Crystal record: TiRuNiGa (P4mm)

TiRuNiGa was derived from TiRuNiAl (P4mm; itself made from RuAl by substitution) by replacing Al by Ga.

Structure relaxed by PBEsol in the program VASP. Also run on that structure: LAK (VASP). Relaxed separately: the machine-learned potential PET-OMat-S.

Computing times, on virtual CPUs of a shared server
Method | k-points | One run
PBEsol (VASP) | 11×11×6 | 58 s on 1 CPU
LAK (VASP) | 11×11×6 | 4.9 min on 1 CPU
PET-OMat-S | n/a | under 1 s on 1 CPU
One run is the wall time to compute the 4-atom cell from scratch, at fixed geometry with those k-points, plus any analysis of its bands, orbitals and charges, which differs between methods.

The density of states is a broadened average over interpolated bands, and can be 20% or more from the value at the Fermi level itself. The properties listed below are for a state with no moment on Ni. The Fermi velocity is from interpolated bands, which at times puts it 10 to 20% too low.

Formation energy (eV/atom): PBEsol gives −0.559, PET-OMat-S gives −0.528
Volume per atom (Å³): PBEsol gives 13.15, PET-OMat-S gives 13.68
Bulk modulus (GPa): PET-OMat-S gives 176
Density of states at E_F (states/eV per atom): PBEsol gives 0.39, LAK gives 0.34
Mean Fermi velocity (10⁵ m/s): PBEsol gives 3.6, LAK gives 4.2

It has no band gap in PBEsol, and the states at the Fermi level are mainly Ni d, Ru d and Ti d. With 15×15×8 k-points in place of 11×11×6, PBEsol gives a mean Fermi velocity of 3.9 × 10⁵ m/s.

At 0 K, PET-OMat-S finds no imaginary vibration in a supercell of 16 atoms.

The crystal is tetragonal (P4mm). Its primitive cell in POSCAR format:
TiRuNiGa
1.0
3.059 0 0
0 3.059 0
0 0 5.6211
Ga Ti Ni Ru
1 1 1 1
Direct
0 0 0.5115
0 0 0.9995
0.5 0.5 0.7437
0.5 0.5 0.2453